Relaxed structures: Ba2IrCu

One point defect at a time was put into Ba2IrCu: Cu vacancy; Ir vacancy; Cu-on-Ir antisite. The perfect cell has 28 atoms. Its lattice was held, and the atoms relaxed.

A neutral Cu vacancy in Ba2IrCu (R3m), 28-atom cell, relaxed in r2SCAN:
{"group": "R3", "cell": {"a": 11.611, "c": 25.452}, "sites": [["Ba", "3a", 0, 0, 0], ["Ba", "3a", 0, 0, 0.1613], ["Ba", "9b", 0.0446, 0.2271, 0.8223], ["Ba", "9b", 0.0453, 0.2276, 0.6726], ["Ba", "9b", 0.1435, 0.7168, 0.0009], ["Ba", "9b", 0.1439, 0.7161, 0.161], ["Cu", "9b", 0.0436, 0.233, 0.4142], ["Cu", "9b", 0.1472, 0.7108, 0.7476], ["Ir", "3a", 0, 0, 0.4142], ["Ir", "9b", 0.046, 0.2379, 0.0809], ["Ir", "9b", 0.1254, 0.7172, 0.4141]]}

A neutral Cu vacancy in Ba2IrCu (R3m), 28-atom cell, relaxed in PBEsol:
{"group": "R3", "cell": {"a": 11.499, "c": 24.551}, "sites": [["Ba", "3a", 0, 0, 0.1623], ["Ba", "3a", 0, 0, 0.9993], ["Ba", "9b", 0.0445, 0.2271, 0.8239], ["Ba", "9b", 0.0456, 0.2278, 0.671], ["Ba", "9b", 0.1429, 0.7165, 0.9999], ["Ba", "9b", 0.1436, 0.7157, 0.1619], ["Cu", "9b", 0.0445, 0.2341, 0.4141], ["Cu", "9b", 0.1461, 0.7114, 0.7478], ["Ir", "3a", 0, 0, 0.414], ["Ir", "9b", 0.0463, 0.2382, 0.081], ["Ir", "9b", 0.13, 0.7163, 0.414]]}

A neutral Ir vacancy in Ba2IrCu (R3m), 28-atom cell, relaxed in r2SCAN:
{"group": "R3", "cell": {"a": 11.611, "c": 25.452}, "sites": [["Ba", "3a", 0, 0, 0.5723], ["Ba", "3a", 0, 0, 0.733], ["Ba", "9b", 0.0479, 0.2372, 0.2378], ["Ba", "9b", 0.0481, 0.2378, 0.3998], ["Ba", "9b", 0.1383, 0.7152, 0.7309], ["Ba", "9b", 0.1384, 0.7152, 0.5737], ["Cu", "3a", 0, 0, 0.3191], ["Cu", "9b", 0.051, 0.2537, 0.9856], ["Cu", "9b", 0.146, 0.7179, 0.319], ["Ir", "9b", 0.0499, 0.2378, 0.6523], ["Ir", "9b", 0.1431, 0.7125, 0.9855]]}

A neutral Ir vacancy in Ba2IrCu (R3m), 28-atom cell, relaxed in PBEsol:
{"group": "R3", "cell": {"a": 11.499, "c": 24.551}, "sites": [["Ba", "3a", 0, 0, 0.1427], ["Ba", "3a", 0, 0, 0.3053], ["Ba", "9b", 0.0465, 0.2373, 0.8086], ["Ba", "9b", 0.0469, 0.238, 0.972], ["Ba", "9b", 0.1376, 0.715, 0.1434], ["Ba", "9b", 0.1377, 0.715, 0.304], ["Cu", "3a", 0, 0, 0.8905], ["Cu", "9b", 0.05, 0.2475, 0.557], ["Cu", "9b", 0.1469, 0.7188, 0.8904], ["Ir", "9b", 0.0517, 0.2396, 0.2236], ["Ir", "9b", 0.1426, 0.713, 0.557]]}

A neutral Cu-on-Ir antisite in Ba2IrCu (R3m), 28-atom cell, relaxed in r2SCAN:
{"group": "R3", "cell": {"a": 11.611, "c": 25.452}, "sites": [["Ba", "3a", 0, 0, 0.5731], ["Ba", "3a", 0, 0, 0.732], ["Ba", "9b", 0.0448, 0.237, 0.3985], ["Ba", "9b", 0.0451, 0.2373, 0.2391], ["Ba", "9b", 0.1361, 0.7156, 0.7325], ["Ba", "9b", 0.1362, 0.7158, 0.572], ["Cu", "3a", 0, 0, 0.3188], ["Cu", "3a", 0, 0, 0.9857], ["Cu", "9b", 0.0476, 0.2363, 0.9856], ["Cu", "9b", 0.1468, 0.7192, 0.3191], ["Ir", "9b", 0.0521, 0.2414, 0.6523], ["Ir", "9b", 0.1425, 0.7151, 0.9855]]}

A neutral Cu-on-Ir antisite in Ba2IrCu (R3m), 28-atom cell, relaxed in PBEsol:
{"group": "R3", "cell": {"a": 11.499, "c": 24.551}, "sites": [["Ba", "3a", 0, 0, 0.1432], ["Ba", "3a", 0, 0, 0.3047], ["Ba", "9b", 0.0446, 0.2373, 0.9712], ["Ba", "9b", 0.045, 0.2375, 0.8094], ["Ba", "9b", 0.1361, 0.7153, 0.3053], ["Ba", "9b", 0.1361, 0.7154, 0.1422], ["Cu", "3a", 0, 0, 0.557], ["Cu", "3a", 0, 0, 0.8903], ["Cu", "9b", 0.0476, 0.235, 0.557], ["Cu", "9b", 0.1475, 0.7199, 0.8905], ["Ir", "9b", 0.0533, 0.2423, 0.2237], ["Ir", "9b", 0.1424, 0.7151, 0.5569]]}
